Orthorhombic AlB2N2As from first principles

The starting structure is that of BN (Fmm2), with 1/3 of the B replaced by Al and 1/3 of the N replaced by As in one ordered arrangement.

How was it computed?
r2SCAN+rVV10: meta-GGA DFT (VASP), gave the structure
HSE06: hybrid DFT (VASP), at the r2SCAN+rVV10 geometry
rev-vdW-DF2: plane-wave DFT (VASP), relaxed for itself

Computing times, on virtual CPUs of a shared AMD EPYC server
Method | k-points | One run
r2SCAN+rVV10 (VASP) | 11×11×11 | 4.1 min on 4 CPUs
rev-vdW-DF2 (VASP) | 11×11×11 | 4.1 min on 1 CPU
LAK (VASP) | 11×11×11 | 10 min on 1 CPU
TASK (VASP) | 11×11×11 | 6.2 min on 1 CPU
DD-PBE0 (VASP) | 6×6×6 | 7.3 min on 16 CPUs
HSE06 (VASP) | 4×4×4 | 4.7 min on 6 CPUs
RPA@r2SCAN (VASP) | n/a | 44 min on 8 CPUs
One run is the wall time to compute the 6-atom cell from scratch, at fixed geometry with those k-points, plus any analysis of its bands, orbitals and charges, which differs between methods. One run of DD-PBE0 (VASP) leaves out the run for its permittivity. Semilocal runs correct the energies, forces and stresses of HSE06 (VASP) for a coarse k-mesh, and a single run's time leaves them out. The RPA's time for a cell covers about twenty starts of its program, on the primitive cell and several k-meshes, which count as one run.

A machine-learned potential finds that this structure, once disturbed, distorts and gains at least 64 meV per atom. The HSE06 k-mesh is coarse, which can put its gap about 0.05 eV off.

What does the calculation predict?
Property | r2SCAN+rVV10 | HSE06 | rev-vdW-DF2
Band gap (eV) | 1.39 | 1.73 | 0.99
Formation energy (eV/atom) | −0.639 | n/a | −0.562
Volume per atom (Å³) | 11.85 | n/a | 11.93
Harmonic-mean electron mass (m_e) | n/a | 0.334 | n/a
Harmonic-mean hole mass (m_e) | 0.64 | n/a | 0.62

In r2SCAN+rVV10 the gap is indirect; the valence edge is mainly As p and N p; the conduction edge is mainly B p and Al s. TASK in the program VASP disagrees on the harmonic-mean electron mass, giving 0.557 m_e.

What is known of its stability?
The RPA's numerical error is about 5 meV per atom in a crystal with a clear gap and 15 in one without, or at times three times that, so it doesn't resolve smaller differences. In RPA@r2SCAN (VASP), at the r2SCAN+rVV10 geometry, this crystal's formation energy from the elements is −0.533 eV/atom.

Where are the atoms?
The crystal is orthorhombic (Fmm2). Its primitive cell in extended XYZ format, in Å:
6
Lattice="0 4.7659 2.4507 3.0449 0 2.4507 3.0449 4.7659 0" pbc="T T T"
B 3.045 7.642 3.086
B 3.045 1.889 3.086
N 3.045 7.675 1.646
N 3.045 1.857 1.646
Al 3.045 4.766 3.783
As 3.045 4.766 1.459

Al has 2 As at 2.32 to 2.58 and 2 N at 1.88 Å; B has 1 As at 2.06 and 2 N at 1.44 Å.